Relaxed structures: Fe3Ge

A uniaxial stress strained Fe3Ge along [111]. Positive strain is tensile. The atoms and the rest of the lattice relaxed, so that the only stress is the imposed one.

Fe3Ge (Pm-3m), -1% uniaxial strain along [111], spin-polarized, relaxed in r2SCAN (our DFT code):
{"group": "R-3m", "cell": {"a": 5.196, "c": 6.286}, "sites": [["Fe", "9e", 0, 0.5, 0], ["Ge", "3a", 0, 0, 0]]}

Fe3Ge (Pm-3m), -1% uniaxial strain along [111], spin-polarized, relaxed in PBEsol (our DFT code):
{"group": "R-3m", "cell": {"a": 5.081, "c": 6.143}, "sites": [["Fe", "9e", 0, 0.5, 0], ["Ge", "3a", 0, 0, 0]]}

Fe3Ge (Pm-3m), -1% uniaxial strain along [111], spin-polarized, relaxed in BEEF-vdW (VASP):
{"group": "R-3m", "cell": {"a": 5.176, "c": 6.261}, "sites": [["Fe", "9e", 0, 0.5, 0], ["Ge", "3a", 0, 0, 0]]}

Fe3Ge (Pm-3m), -1% uniaxial strain along [111], spin-polarized, relaxed in HSE06 (our DFT code):
{"group": "R-3m", "cell": {"a": 5.267, "c": 6.367}, "sites": [["Fe", "9e", 0, 0.5, 0], ["Ge", "3a", 0, 0, 0]]}

Fe3Ge (Pm-3m), -2% uniaxial strain along [111], spin-polarized, relaxed in r2SCAN (our DFT code):
{"group": "R-3m", "cell": {"a": 5.208, "c": 6.223}, "sites": [["Fe", "9e", 0, 0.5, 0], ["Ge", "3a", 0, 0, 0]]}

Fe3Ge (Pm-3m), -2% uniaxial strain along [111], spin-polarized, relaxed in PBEsol (our DFT code):
{"group": "R-3m", "cell": {"a": 5.095, "c": 6.081}, "sites": [["Fe", "9e", 0, 0.5, 0], ["Ge", "3a", 0, 0, 0]]}

Fe3Ge (Pm-3m), -2% uniaxial strain along [111], spin-polarized, relaxed in BEEF-vdW (VASP):
{"group": "R-3m", "cell": {"a": 5.189, "c": 6.198}, "sites": [["Fe", "9e", 0, 0.5, 0], ["Ge", "3a", 0, 0, 0]]}

Fe3Ge (Pm-3m), -2% uniaxial strain along [111], spin-polarized, relaxed in HSE06 (our DFT code):
{"group": "R-3m", "cell": {"a": 5.283, "c": 6.303}, "sites": [["Fe", "9e", 0, 0.5, 0], ["Ge", "3a", 0, 0, 0]]}

Fe3Ge (Pm-3m), -3% uniaxial strain along [111], spin-polarized, relaxed in r2SCAN (our DFT code):
{"group": "R-3m", "cell": {"a": 5.221, "c": 6.159}, "sites": [["Fe", "9e", 0, 0.5, 0], ["Ge", "3a", 0, 0, 0]]}

Fe3Ge (Pm-3m), -3% uniaxial strain along [111], spin-polarized, relaxed in PBEsol (our DFT code):
{"group": "R-3m", "cell": {"a": 5.111, "c": 6.019}, "sites": [["Fe", "9e", 0, 0.5, 0], ["Ge", "3a", 0, 0, 0]]}

Fe3Ge (Pm-3m), -3% uniaxial strain along [111], spin-polarized, relaxed in LDA (VASP):
{"group": "R-3m", "cell": {"a": 5.054, "c": 5.954}, "sites": [["Fe", "9e", 0, 0.5, 0], ["Ge", "3a", 0, 0, 0]]}

Fe3Ge (Pm-3m), -3% uniaxial strain along [111], spin-polarized, relaxed in BEEF-vdW (VASP):
{"group": "R-3m", "cell": {"a": 5.204, "c": 6.135}, "sites": [["Fe", "9e", 0, 0.5, 0], ["Ge", "3a", 0, 0, 0]]}

Fe3Ge (Pm-3m), -3% uniaxial strain along [111], spin-polarized, relaxed in HSE06 (our DFT code):
{"group": "R-3m", "cell": {"a": 5.298, "c": 6.239}, "sites": [["Fe", "9e", 0, 0.5, 0], ["Ge", "3a", 0, 0, 0]]}

Fe3Ge (Pm-3m), -3% uniaxial strain along [111], other dimensions held, spin-polarized, relaxed in r2SCAN (our DFT code):
{"group": "R-3m", "cell": {"a": 5.184, "c": 6.159}, "sites": [["Fe", "9e", 0, 0.5, 0], ["Ge", "3a", 0, 0, 0]]}

Fe3Ge (Pm-3m), -3% uniaxial strain along [111], other dimensions held, spin-polarized, relaxed in PBEsol (our DFT code):
{"group": "R-3m", "cell": {"a": 5.067, "c": 6.019}, "sites": [["Fe", "9e", 0, 0.5, 0], ["Ge", "3a", 0, 0, 0]]}

Fe3Ge (Pm-3m), -3% uniaxial strain along [111], other dimensions held, spin-polarized, relaxed in BEEF-vdW (VASP):
{"group": "R-3m", "cell": {"a": 5.164, "c": 6.135}, "sites": [["Fe", "9e", 0, 0.5, 0], ["Ge", "3a", 0, 0, 0]]}

Fe3Ge (Pm-3m), -3% uniaxial strain along [111], other dimensions held, spin-polarized, relaxed in HSE06 (our DFT code):
{"group": "R-3m", "cell": {"a": 5.252, "c": 6.239}, "sites": [["Fe", "9e", 0, 0.5, 0], ["Ge", "3a", 0, 0, 0]]}
